Relaxed structures: SrCaTi2O6

In SrCaTi2O6 at 8 GPa, every Sr atom was replaced by Ba or Pb. Each began in the structure of SrCaTi2O6, and the atoms and the lattice relaxed at 8 GPa within its symmetry.

BaCaTi2O6 (P4/mmm), at 8 GPa, relaxed in PBEsol (GPAW):
{"group": "P4/mmm", "cell": {"a": 3.867, "c": 7.714}, "sites": [["Ba", "1c", 0.5, 0.5, 0], ["Ca", "1d", 0.5, 0.5, 0.5], ["O", "1a", 0, 0, 0], ["O", "1b", 0, 0, 0.5], ["O", "4i", 0, 0.5, 0.2637], ["Ti", "2g", 0, 0, 0.2572]]}
